Crystal record: Ni5Ga3Ge2 (Cmcm)

The starting structure is Materials Project mp-29749.

Method
VASP relaxed the atoms and the lattice in PBE, with PBE PAW potentials (Ni_pv, Ga_d, Ge_d), a 520 eV cutoff, Gaussian smearing of 0.1 eV and 7×7×3 k-points along the computed cell's own vectors. The spins are collinear and spin–orbit coupling is left out, so no moment has an orbital part. An atom's moment is the part within a sphere round it, so the atoms' moments needn't add up to the cell's.

Computing times, on virtual CPUs of a shared Intel Xeon server
Method | k-points | Work | Runs | Total CPU time
PBE (VASP) | 7×7×3 | 1 cell of 20 atoms, relaxed | 4 | 6.4 h
A total includes any relaxation, mostly from another method's geometry, and further runs for band edges, spin states, other properties or references, whose cells and meshes can differ.

The PBE formation energy is against the pure elements, each relaxed by the same method, and has no fitted corrections. In a test on known compounds, such values lay typically 0.05 eV per atom from measured enthalpies, and over 0.18 in one case of ten. It doesn't show whether the crystal is stable against other compounds.

Results
Net spin moment of the 20-atom cell: PBE gives 0.00 μB
Formation energy: PBE gives −0.356 eV/atom
Volume: PBE gives 13.21 Å³ per atom

In PBE the state given has no atom with a moment of 0.1 μB or more, and no gap or one of under 0.1 eV. Its spins started with sizes of 1.5 μB on Ni. The crystal was first relaxed from a start with parallel spins, and two other patterns of signs were then tried at that geometry. Both ended with much the same moments as the first. An order that wasn't tried may lie lower. The relaxation kept the symmetry of the atoms and their starting spins. Any distortions of under 0.02 Å were then averaged out.

Structure
The crystal is orthorhombic, Cmcm (No. 63), with a = 3.897 Å, b = 12.150 Å, c = 11.160 Å. These and the sites are of the conventional cell, and the computed one has 20 atoms.

Element | Site | Position | Spin moment in PBE (μB)
Ni | 8f | 0, 0.6591, 0.1316 | 0.00
Ni | 8f | 0, 0.0203, 0.1319 | 0.00
Ni | 4c | 0, 0.1609, 3/4 | 0.00
Ga | 8f | 0, 0.1689, 0.5234 | 0.00
Ga | 4b | 0, 1/2, 0 | 0.00
Ge | 4c | 0, 0.2096, 1/4 | 0.00
Ge | 4c | 0, 0.4620, 1/4 | 0.00